Relaxed structures: SrYAuS3

The crystal structure of SrYAuS3 was changed from P21/m to Cmcm or C2/m. The composition was held, and the atoms and the lattice relaxed within each structure's symmetry.

SrYAuS3 (P21/m), relaxed in PBEsol (VASP):
{"group": "P2_1/m", "cell": {"a": 8.044, "b": 3.951, "c": 8.83, "beta": 104.3}, "sites": [["Au", "2e", 0.1152, 0.75, 0.5819], ["S", "2e", 0.0956, 0.75, 0.8625], ["S", "2e", 0.2732, 0.25, 0.5153], ["S", "2e", 0.4361, 0.25, 0.151], ["Sr", "2e", 0.1984, 0.75, 0.2377], ["Y", "2e", 0.3247, 0.25, 0.8332]]}

SrYAuS3 (Cmcm), relaxed in PBEsol (VASP):
{"group": "Cmcm", "cell": {"a": 3.965, "b": 13.092, "c": 10.151}, "sites": [["Au", "4c", 0, 0.4678, 0.25], ["S", "4c", 0, 0.0872, 0.25], ["S", "8f", 0, 0.3581, 0.0546], ["Sr", "4c", 0, 0.2476, 0.75], ["Y", "4a", 0, 0, 0]]}

SrYAuS3 (C2/m), unstable to distortion according to a learned potential, relaxed in vdW-DF3-opt2 (Quantum ESPRESSO):
{"group": "C2/m", "cell": {"a": 17.437, "b": 3.914, "c": 8.16, "beta": 101.78}, "sites": [["Au", "4i", 0.0401, 0.5, 0.2189], ["S", "2a", 0, 0, 0], ["S", "2d", 0, 0.5, 0.5], ["S", "4i", 0.1742, 0.5, 0.8634], ["S", "4i", 0.1859, 0.5, 0.3347], ["Sr", "4i", 0.1301, 0, 0.5785], ["Y", "4i", 0.1643, 0, 0.0917]]}

SrYAuS3 (C2/m), unstable to distortion according to a learned potential, relaxed in r2SCAN (VASP):
{"group": "C2/m", "cell": {"a": 17.568, "b": 3.945, "c": 8.211, "beta": 102.14}, "sites": [["Au", "4i", 0.0402, 0.5, 0.22], ["S", "2a", 0, 0, 0], ["S", "2d", 0, 0.5, 0.5], ["S", "4i", 0.1749, 0.5, 0.8628], ["S", "4i", 0.184, 0.5, 0.3295], ["Sr", "4i", 0.1302, 0, 0.5764], ["Y", "4i", 0.1638, 0, 0.0886]]}
